Relaxed structures: Co2AgAl2

In Co2AgAl2, one Al atom in 14 (next to 3 Ag, 6 Al and 3 Co) was replaced by Ga or Pb. All runs used one cell of 35 atoms, in which the atoms and the lattice relaxed.

Co2AgAl2 (R3m), spin-polarized, relaxed in r2SCAN:
{"group": "R3m", "cell": {"a": 2.741, "c": 31.111}, "sites": [["Ag", "3a", 0, 0, 0.0007], ["Al", "3a", 0, 0, 0.5917], ["Al", "3a", 0, 0, 0.803], ["Co", "3a", 0, 0, 0.198], ["Co", "3a", 0, 0, 0.4066]]}

Co2AgAl2 (R3m), spin-polarized, relaxed in PBEsol:
{"group": "R3m", "cell": {"a": 2.721, "c": 30.595}, "sites": [["Ag", "3a", 0, 0, 0.9989], ["Al", "3a", 0, 0, 0.1975], ["Al", "3a", 0, 0, 0.4084], ["Co", "3a", 0, 0, 0.5931], ["Co", "3a", 0, 0, 0.8021]]}

Ga substituting for Al (next to 3 Ag, 6 Al and 3 Co) in Co2AgAl2 (R3m), 1 in 14, spin-polarized, relaxed in r2SCAN (doubtful: the cells may be in different spin or electronic states, so their differences needn't come from the stated change):
{"group": "R3", "cell": {"a": 7.231, "c": 31.514}, "sites": [["Ag", "3a", 0, 0, 0.1439], ["Ag", "9b", 0.0478, 0.2387, 0.8114], ["Ag", "9b", 0.1426, 0.714, 0.1438], ["Al", "3a", 0, 0, 0.9444], ["Al", "9b", 0.0466, 0.2379, 0.4029], ["Al", "9b", 0.0478, 0.2384, 0.6108], ["Al", "9b", 0.1429, 0.7144, 0.9441], ["Al", "9b", 0.1429, 0.7149, 0.7362], ["Co", "3a", 0, 0, 0.3406], ["Co", "3a", 0, 0, 0.549], ["Co", "9b", 0.0485, 0.2378, 0.0073], ["Co", "9b", 0.0489, 0.2388, 0.2158], ["Co", "9b", 0.1432, 0.7154, 0.3404], ["Co", "9b", 0.144, 0.7146, 0.5493], ["Ga", "3a", 0, 0, 0.7365]]}

Ga substituting for Al (next to 3 Ag, 6 Al and 3 Co) in Co2AgAl2 (R3m), 1 in 14, spin-polarized, relaxed in PBEsol:
{"group": "R3", "cell": {"a": 7.198, "c": 30.627}, "sites": [["Ag", "3a", 0, 0, 0.4277], ["Ag", "9b", 0.0478, 0.8096, 0.0944], ["Ag", "9b", 0.1426, 0.4283, 0.4269], ["Al", "3a", 0, 0, 0.6263], ["Al", "9b", 0.0474, 0.8093, 0.2926], ["Al", "9b", 0.0478, 0.8091, 0.5037], ["Al", "9b", 0.1422, 0.4283, 0.8371], ["Al", "9b", 0.1425, 0.4284, 0.6261], ["Co", "3a", 0, 0, 0.0218], ["Co", "3a", 0, 0, 0.2306], ["Co", "9b", 0.0478, 0.8099, 0.8976], ["Co", "9b", 0.048, 0.8078, 0.6882], ["Co", "9b", 0.1434, 0.4292, 0.2306], ["Co", "9b", 0.1437, 0.4292, 0.0216], ["Ga", "3a", 0, 0, 0.8368]]}

Pb substituting for Al (next to 3 Ag, 6 Al and 3 Co) in Co2AgAl2 (R3m), 1 in 14, spin-polarized, relaxed in r2SCAN:
{"group": "R3", "cell": {"a": 7.291, "c": 31.983}, "sites": [["Ag", "3a", 0, 0, 0.567], ["Ag", "9b", 0.0471, 0.2419, 0.2529], ["Ag", "9b", 0.14, 0.7134, 0.566], ["Al", "3a", 0, 0, 0.367], ["Al", "9b", 0.035, 0.228, 0.8253], ["Al", "9b", 0.0439, 0.2388, 0.0406], ["Al", "9b", 0.1385, 0.7123, 0.3773], ["Al", "9b", 0.1424, 0.7069, 0.1595], ["Co", "3a", 0, 0, 0.7679], ["Co", "3a", 0, 0, 0.9731], ["Co", "9b", 0.0415, 0.2254, 0.4334], ["Co", "9b", 0.0576, 0.2179, 0.6455], ["Co", "9b", 0.0918, 0.7263, 0.9804], ["Co", "9b", 0.1573, 0.7174, 0.7686], ["Pb", "3a", 0, 0, 0.1767]]}

Pb substituting for Al (next to 3 Ag, 6 Al and 3 Co) in Co2AgAl2 (R3m), 1 in 14, spin-polarized, relaxed in PBEsol:
{"group": "R3", "cell": {"a": 7.276, "c": 31.035}, "sites": [["Ag", "3a", 0, 0, 0.5691], ["Ag", "9b", 0.0462, 0.2405, 0.2503], ["Ag", "9b", 0.1432, 0.7162, 0.568], ["Al", "3a", 0, 0, 0.3661], ["Al", "9b", 0.0383, 0.2305, 0.8262], ["Al", "9b", 0.0406, 0.2351, 0.0398], ["Al", "9b", 0.1413, 0.7032, 0.1606], ["Al", "9b", 0.1414, 0.7168, 0.3766], ["Co", "3a", 0, 0, 0.7681], ["Co", "3a", 0, 0, 0.9755], ["Co", "9b", 0.035, 0.2257, 0.4337], ["Co", "9b", 0.0476, 0.2161, 0.6465], ["Co", "9b", 0.0941, 0.7216, 0.9795], ["Co", "9b", 0.1471, 0.7124, 0.7683], ["Pb", "3a", 0, 0, 0.173]]}
